Na6F5Br (C2/m)

This crystal was derived from Na6Cl5Br (C2/m; itself made from NaCl by substitution) by replacing Cl by F.

Method
Structure relaxed by PBEsol in our DFT code. Also run on that structure: the hybrid HSE06@PBE (GPAW). Relaxed separately: the machine-learned potential SevenNet-0.

Computing times, on virtual CPUs of a shared Intel Xeon (Granite Rapids) server
Method | k-points | One run
PBEsol (our DFT code) | 9×9×3 | 1.7 min on 1 CPU
HSE06@PBE (GPAW) | 5×5×2 | not given
SevenNet-0 | n/a | under 1 s on 1 CPU
One run is the wall time to compute the 12-atom cell from scratch, at fixed geometry with those k-points, plus any analysis of its bands, orbitals and charges, which differs between methods.

The formation energy's elemental references include the Br2 molecule.

Structure
Monoclinic, C2/m (No. 12), with a = 10.955 Å, b = 3.413 Å, c = 10.639 Å, β = 112.7°
Na 4i (0.3400, 0, 0.4350), 4i (0.0103, 0, 0.2854), 4i (0.7119, 0, 0.1554)
F 4i (0.3253, 0, 0.6449), 4i (0.3531, 0, 0.2292), 2c (0, 0, 1/2)
Br 2a (0, 0, 0)

Stability
At 0 K, PBEsol finds no imaginary vibration at the zone centre.

Properties
Band gap (eV): PBEsol gives 3.09, HSE06@PBE gives 4.31
Formation energy (eV/atom): PBEsol gives −2.477, SevenNet-0 gives −2.486
Volume per atom (Å³): PBEsol gives 15.29, SevenNet-0 gives 15.98
Mean static permittivity: PBEsol gives 5.8
Bulk modulus (GPa): PBEsol gives 30, SevenNet-0 gives 27
Harmonic-mean electron mass (m_e): PBEsol gives 0.499
Long-wavelength refractive index: PBEsol gives 1.46
Shear modulus (GPa): PBEsol gives 20, SevenNet-0 gives 18
Debye temperature from elasticity (K): PBEsol gives 356, SevenNet-0 gives 336
Highest TO phonon at Γ (cm⁻¹): PBEsol gives 340, SevenNet-0 gives 304

In PBEsol the gap is direct; the valence edge is mainly Br p; the conduction edge is mainly Na s. Local-orbital RPBE in the program SIESTA disagrees on the volume per atom, giving 17.42 Å³.